Relaxed structures: In3GaSe4

The amount of I in In3GaSe4 was varied, by putting it in place of one Se atom (site 2 of 4) in cells of 32 and 8 atoms. In each cell the atoms and the lattice relaxed.

I substituting for Se (site 2 of 4) in In3GaSe4 (P3m1), 6.25% I, relaxed in r2SCAN+D3(BJ) (VASP):
{"group": "P3m1", "cell": {"a": 7.956, "c": 16.796}, "sites": [["Ga", "1b", "1/3", "2/3", 0.0854], ["Ga", "3d", 0.3342, 0.1671, 0.09], ["I", "1a", 0, 0, 0.8395], ["In", "1b", "1/3", "2/3", 0.9291], ["In", "1c", "2/3", "1/3", 0.4122], ["In", "1c", "2/3", "1/3", 0.5778], ["In", "3d", 0.167, 0.334, 0.413], ["In", "3d", 0.1672, 0.3344, 0.579], ["In", "3d", 0.3626, 0.1813, 0.9339], ["Se", "1a", 0, 0, 0.1491], ["Se", "1b", "1/3", "2/3", 0.3357], ["Se", "1b", "1/3", "2/3", 0.6571], ["Se", "3d", 0.0031, 0.5016, 0.8483], ["Se", "3d", 0.0042, 0.5021, 0.1492], ["Se", "3d", 0.3328, 0.1664, 0.336], ["Se", "3d", 0.3346, 0.1673, 0.6554]]}

I substituting for Se (site 2 of 4) in In3GaSe4 (P3m1), 6.25% I, relaxed in rev-vdW-DF2 (VASP):
{"group": "P3m1", "cell": {"a": 8.03, "c": 16.676}, "sites": [["Ga", "1b", "1/3", "2/3", 0.0864], ["Ga", "3d", 0.3349, 0.1674, 0.0911], ["I", "1a", 0, 0, 0.8384], ["In", "1b", "1/3", "2/3", 0.9272], ["In", "1c", "2/3", "1/3", 0.4109], ["In", "1c", "2/3", "1/3", 0.5788], ["In", "3d", 0.1671, 0.3341, 0.4121], ["In", "3d", 0.1671, 0.3342, 0.5805], ["In", "3d", 0.3646, 0.1823, 0.9322], ["Se", "1a", 0, 0, 0.1519], ["Se", "1b", "1/3", "2/3", 0.3328], ["Se", "1b", "1/3", "2/3", 0.6605], ["Se", "3d", 0.0035, 0.5017, 0.1527], ["Se", "3d", 0.0038, 0.5019, 0.844], ["Se", "3d", 0.3326, 0.1663, 0.3332], ["Se", "3d", 0.3352, 0.1676, 0.6586]]}

I substituting for Se (site 2 of 4) in In3GaSe4 (P3m1), 25% I, relaxed in r2SCAN+D3(BJ) (VASP) (doubtful):
8
Lattice="2.0225 -3.4192 0.0369 -3.977 0.04 -0.1154 -0.4879 -0.0985 -17.389" pbc="T T T"
In -1.886 -0.1 -16.723
I -0.039 -1.193 -14.629
Se -2.173 -1.466 -11.263
In -0.217 -0.374 -9.889
In -0.304 -0.392 -7.108
Se -2.337 -1.502 -5.873
Se -0.498 -2.69 -2.697
Ga -2.489 -1.572 -1.591

I substituting for Se (site 2 of 4) in In3GaSe4 (P3m1), 25% I, relaxed in rev-vdW-DF2 (VASP) (doubtful: the cells may differ in a second way, such as a distortion that only some of them made, so their differences needn't come from the stated change):
8
Lattice="2.0403 -3.4465 0.0176 -4.0169 0.0367 -0.1199 -0.5159 -0.2106 -17.3052" pbc="T T T"
In -1.923 -0.245 -16.627
I -0.05 -1.369 -14.514
Se -2.202 -1.501 -11.253
In -0.228 -0.408 -9.849
In -0.313 -0.438 -7.05
Se -2.367 -1.566 -5.802
Se -0.519 -2.709 -2.771
Ga -2.539 -1.585 -1.64
